Computed properties of CaPt4O8 (R-3m)

This crystal was derived from CaNi4O8 (R-3m) by replacing Ni by Pt.

r2SCAN: meta-GGA DFT (VASP), gave the structure
PET-OMat-S: machine-learned potential, relaxed for itself

Computing times, on virtual CPUs of a shared Intel Xeon server
Method | k-points | One run
r2SCAN (VASP) | 7×7×7 | not given
r2SCAN (GPAW) | 7×7×7 | 16 min on 8 CPUs
MS0 (VASP) | 7×7×7 | not given
PET-OMat-S | n/a | under 1 s on 1 CPU
One run is the wall time to compute the 13-atom cell from scratch, at fixed geometry with those k-points, plus any analysis of its bands, orbitals and charges, which differs between methods.

A machine-learned potential finds that this structure, once disturbed, distorts and gains at least 51 meV per atom. The density of states is a broadened average over interpolated bands, and can be 20% or more from the value at the Fermi level itself.

The crystal is trigonal (R-3m). Its primitive cell in POSCAR format:
CaPt4O8
1.0
3.1858 1.8393 5.4022
-3.1858 1.8393 5.4022
0 -3.6786 5.4022
O Ca Pt
8 1 4
Direct
0.2255 0.2255 0.2255
0.7745 0.7745 0.7745
0.2608 0.7934 0.2608
0.7392 0.2066 0.7392
0.2608 0.2608 0.7934
0.7392 0.7392 0.2066
0.7934 0.2608 0.2608
0.2066 0.7392 0.7392
0 0 0
0.5 0.5 0.5
0 0 0.5
0.5 0 0
0 0.5 0

Method | Formation energy (eV/atom) | Volume per atom (Å³) | Density of states within 0.4 eV of E_F (states/eV per atom)
r2SCAN | −0.839 | 14.61 | 0.65
PET-OMat-S | n/a | 15.02 | n/a

It has no band gap in r2SCAN, and the states at the Fermi level are mainly Pt d and O p. The hybrid HSE06 in the program VASP has no result, as it failed a test of convergence.

At 0 K, PET-OMat-S finds it unstable against strain.